Relaxed structures: SrAuSbSe3

In SrAuSbSe3, one Sr atom in 4 was replaced by Na, Y or La. All runs used one cell of 24 atoms, in which the atoms and the lattice relaxed.

Na substituting for Sr in SrAuSbSe3 (P21/m), 1 in 4, relaxed in r2SCAN:
24
Lattice="0 8.0891 0 -8.1287 0 1.2889 4.8154 4.0446 8.7698" pbc="T T T"
Se -0.846 1.015 1.046
Se -0.846 5.052 1.046
Sb -2.619 3.033 1.714
Sb -2.537 7.078 1.763
Se -4.793 0.994 2.039
Se -4.793 5.073 2.039
Sr -6.74 3.033 3.431
Na -6.686 7.078 3.36
Se 0.745 5.055 4.664
Se 0.745 9.101 4.664
Au -0.753 3.033 4.921
Au -0.755 7.078 4.87
Au -2.524 5.062 5.195
Au -2.524 9.094 5.195
Se -4.051 3.033 5.39
Se -4.05 7.078 5.383
Sr 3.417 5.057 6.626
Sr 3.417 9.099 6.626
Se 1.45 7.078 7.985
Se 1.469 11.123 8.037
Sb -0.75 5.037 8.331
Sb -0.75 9.118 8.331
Se -2.492 7.078 9.023
Se -2.496 11.123 9.029

Na substituting for Sr in SrAuSbSe3 (P21/m), 1 in 4, relaxed in PBEsol:
24
Lattice="0 7.9703 0 -7.9932 0 1.3858 4.5888 3.9852 8.507" pbc="T T T"
Se -0.797 0.993 1.004
Se -0.797 4.985 1.004
Sb -2.561 2.989 1.802
Sb -2.47 6.974 1.861
Se -4.674 0.986 2.073
Se -4.674 4.992 2.073
Na -6.588 6.974 3.427
Sr -6.642 2.989 3.465
Se 0.675 4.981 4.54
Se 0.675 8.967 4.54
Au -0.844 6.974 4.732
Au -0.841 2.989 4.791
Au -2.593 4.991 5.124
Au -2.593 8.957 5.124
Se -4.14 6.974 5.337
Se -4.114 2.989 5.364
Sr 3.239 4.981 6.43
Sr 3.239 8.967 6.43
Se 1.279 6.974 7.788
Se 1.298 10.959 7.844
Sb -0.868 4.961 8.073
Sb -0.868 8.987 8.073
Se -2.597 6.974 8.889
Se -2.595 10.959 8.923

Y substituting for Sr in SrAuSbSe3 (P21/m), 1 in 4, relaxed in r2SCAN:
24
Lattice="0 8.0841 0 -8.1902 0 1.3556 4.7115 4.042 8.3722" pbc="T T T"
Se -0.861 0.972 1.044
Se -0.861 5.091 1.044
Sb -2.665 7.074 1.838
Sb -2.497 3.032 1.883
Se -4.87 0.929 2.124
Se -4.87 5.134 2.124
Sr -6.735 3.032 3.448
Y -6.792 7.074 3.463
Se 0.847 5.122 4.295
Se 0.847 9.025 4.295
Au -0.806 3.032 4.574
Au -0.871 7.074 4.621
Au -2.601 5.075 5.03
Au -2.601 9.073 5.03
Se -4.428 7.074 5.235
Se -4.14 3.032 5.324
Sr 3.299 5.058 6.254
Sr 3.299 9.09 6.254
Se 1.293 11.116 7.67
Se 1.297 7.074 7.758
Sb -0.893 5.05 7.951
Sb -0.893 9.098 7.951
Se -2.615 7.074 8.697
Se -2.628 11.116 8.825

Y substituting for Sr in SrAuSbSe3 (P21/m), 1 in 4, relaxed in PBEsol:
24
Lattice="0 7.9984 0 -7.9908 0 1.3968 4.5295 3.9992 8.2202" pbc="T T T"
Se -0.823 0.957 1.028
Se -0.823 5.042 1.028
Sb -2.601 6.999 1.928
Sb -2.476 2.999 1.984
Se -4.753 0.924 2.118
Se -4.753 5.075 2.118
Sr -6.606 2.999 3.42
Y -6.679 6.999 3.405
Se 0.821 5.065 4.218
Se 0.821 8.932 4.218
Au -0.794 2.999 4.511
Au -0.844 6.999 4.561
Au -2.574 5.022 5.013
Au -2.574 8.975 5.013
Se -4.344 6.999 5.196
Se -4.101 2.999 5.295
Sr 3.176 5.003 6.178
Sr 3.176 8.994 6.178
Se 1.193 6.999 7.635
Se 1.189 10.998 7.556
Sb -0.936 5.003 7.74
Sb -0.936 8.994 7.74
Se -2.644 6.999 8.609
Se -2.652 10.998 8.715

La substituting for Sr in SrAuSbSe3 (P21/m), 1 in 4, relaxed in r2SCAN:
24
Lattice="0 8.1198 0 -8.239 0 1.3769 4.7267 4.0599 8.4307" pbc="T T T"
Se -0.884 1.003 1.037
Se -0.884 5.087 1.037
Sb -2.671 7.105 1.817
Sb -2.572 3.045 1.853
Se -4.847 0.982 2.103
Se -4.847 5.108 2.103
Sr -6.8 3.045 3.497
La -6.868 7.105 3.527
Se 0.795 5.096 4.398
Se 0.795 9.114 4.398
Au -0.856 3.045 4.668
Au -0.889 7.105 4.717
Au -2.628 5.086 5.095
Au -2.628 9.124 5.095
Se -4.38 7.105 5.32
Se -4.203 3.045 5.351
Sr 3.318 5.077 6.292
Sr 3.318 9.133 6.292
Se 1.303 11.165 7.724
Se 1.302 7.105 7.777
Sb -0.893 5.083 7.995
Sb -0.893 9.127 7.995
Se -2.615 7.105 8.773
Se -2.623 11.165 8.828

La substituting for Sr in SrAuSbSe3 (P21/m), 1 in 4, relaxed in PBEsol:
24
Lattice="0 8.0409 0 -8.0493 0 1.4262 4.5383 4.0204 8.2567" pbc="T T T"
Se -0.852 0.994 1.017
Se -0.852 5.036 1.017
Sb -2.612 7.036 1.906
Sb -2.54 3.015 1.95
Se -4.739 0.972 2.11
Se -4.739 5.058 2.11
Sr -6.679 3.015 3.47
La -6.739 7.036 3.485
Se 0.754 5.044 4.308
Se 0.754 9.027 4.308
Au -0.859 3.015 4.583
Au -0.87 7.036 4.637
Au -2.607 5.036 5.07
Au -2.607 9.035 5.07
Se -4.171 3.015 5.317
Se -4.288 7.036 5.277
Sr 3.189 5.028 6.197
Sr 3.189 9.044 6.197
Se 1.179 7.036 7.636
Se 1.184 11.056 7.592
Sb -0.951 5.038 7.776
Sb -0.951 9.033 7.776
Se -2.659 7.036 8.672
Se -2.666 11.056 8.713
